Pt3Ag5 (P4/mmm)

This crystal was built from Pt3Ag5 (R-3m) by relaxing it anew from a structure of space group P4/mmm.

The geometry is from r2SCAN (VASP, 450 eV cutoff) under symmetry constraints. Single-point runs followed with the hybrid HSE06 (VASP). Values from PBEsol (VASP) and the machine-learned potential PET-MAD-S 1.6 follow a separate relaxation.

Computing times, on virtual CPUs of a shared AMD EPYC server
Method | k-points | One run
r2SCAN (VASP) | 12×12×2 | 7.5 min on 1 CPU
PBEsol (VASP) | 12×12×2 | 2.4 min on 1 CPU
rMS-RPBEl (VASP) | 12×12×2 | 3.3 min on 2 CPUs
r2SCAN+rVV10 (VASP) | 12×12×2 | 16 min on 1 CPU
HSE06 (VASP) | 10×10×2 | 19 min on 16 CPUs
PET-MAD-S 1.6 | n/a | under 1 s on 1 CPU
One run is the wall time to compute the 8-atom cell from scratch, at fixed geometry with those k-points, plus any analysis of its bands, orbitals and charges, which differs between methods. HSE06 (VASP) takes its exact exchange from every second k-point along each axis.

HSE06 tends to make a metal's bands too wide and its moments too large, so a GGA is often nearer to measurement. The density of states is a broadened average over interpolated bands, and can be 20% or more from the value at the Fermi level itself.

data_Pt3Ag5
_symmetry_space_group_name_H-M 'P4/mmm'
_symmetry_Int_Tables_number 123
_cell_length_a 2.811
_cell_length_b 2.811
_cell_length_c 16.64
_cell_angle_alpha 90
_cell_angle_beta 90
_cell_angle_gamma 90
loop_
_atom_site_label
_atom_site_fract_x
_atom_site_fract_y
_atom_site_fract_z
Ag1 0 0 0.5
Ag2 0 0 0.2425
Ag3 0.5 0.5 0.3712
Pt1 0 0 0
Pt2 0.5 0.5 0.1182

At 0 K, PBEsol finds no imaginary vibration at the zone centre. In r2SCAN another structure, of space group R-3m, lies 46 meV/atom lower.

Property | r2SCAN | HSE06 | PBEsol | PET-MAD-S 1.6
Formation energy (eV/atom) | 0.001 | n/a | 0.009 | −0.004
Volume per atom (Å³) | 16.43 | n/a | 15.91 | 16.54
Bulk modulus (GPa) | 147 | n/a | 165 | 120
Density of states at E_F (states/eV per atom) | 0.68 | 0.44 | 0.72 | n/a
Shear modulus (GPa) | 42 | n/a | 50 | 37
Debye temperature from elasticity (K) | 227 | n/a | 245 | 214
Highest phonon at Γ (cm⁻¹) | n/a | n/a | 185 | 170

It has no band gap in r2SCAN, and the states at the Fermi level are mainly Pt d. It has none in HSE06 either. With 16×16×3 k-points in place of 12×12×2, r2SCAN gives a density of states at E_F of 0.75 states/eV per atom.